Crystal record: Cs2Li4Ac2BiSb3 (Cm)

This crystal was derived from RbLi2AcBi2 (P-3m1) by replacing 75% of the Bi by Sb in an ordered pattern, then replacing Rb by Cs.

Our DFT code relaxed the cell in HSE06, with our DFT code's soft PAW datasets, plane waves to 590 eV, Gaussian smearing of 0.02 eV. That geometry also served for r2SCAN-L (VASP). A copy was also relaxed with r2SCAN (our DFT code) and the machine-learned potential PET-MAD-S 1.6.

Computing times, on virtual CPUs of a shared Intel Xeon server
Method | k-points | One run
HSE06 (our DFT code) | 5×5×5 | 3.6 min on 16 CPUs
r2SCAN (our DFT code) | 5×5×5 | 3.2 min on 8 CPUs
r2SCAN-L (VASP) | 5×5×5 | not given
r2SCAN+D3(BJ)-ATM (our DFT code) | 5×5×5 | 5.8 min on 2 CPUs
PET-MAD-S 1.6 | n/a | 1.2 s on 1 CPU
One run is the wall time to compute the 12-atom cell from scratch, at fixed geometry with those k-points, plus any analysis of its bands, orbitals and charges, which differs between methods.

Spin-orbit coupling is left out of the properties listed below, though the crystal holds Ac, Bi and Sb. r2SCAN-L is an orbital-free form of r2SCAN, which takes the density's Laplacian in place of the kinetic energy density. r2SCAN-L typically makes a semiconductor's gap 0.8 eV too narrow.

Property | Method and value
Band gap (eV) | HSE06 gives 1.19, r2SCAN gives 1.05, r2SCAN-L gives 0.97
Formation energy (eV/atom) | HSE06 gives −0.915, r2SCAN gives −0.953, PET-MAD-S 1.6 gives −0.919
Volume per atom (Å³) | HSE06 gives 34.10, r2SCAN gives 34.42, PET-MAD-S 1.6 gives 34.43
Bulk modulus (GPa) | PET-MAD-S 1.6 gives 21
Harmonic-mean hole mass (m_e) | r2SCAN gives 0.30

In HSE06 the gap is indirect.

At 0 K, PET-MAD-S 1.6 finds no imaginary vibration at the zone centre.

The crystal is monoclinic (Cm). Its primitive cell in POSCAR format:
Cs2Li4Ac2BiSb3
1.0
-2.433 4.2141 0
-7.2955 -4.212 -0.0005
4.8647 -0.0008 9.9826
Li Cs Sb Bi Ac
4 2 3 1 2
Direct
0.639 0.968 0.2781
0.139 0.4767 0.2779
0.3618 0.0282 0.7236
0.8605 0.5275 0.7211
0.9995 0.9972 0.999
0.4996 0.5017 0.9991
0.8503 0.1837 0.7005
0.3498 0.6829 0.6996
0.1512 0.8181 0.3023
0.6477 0.3143 0.2954
0.2507 0.2495 0.5015
0.7509 0.7522 0.5019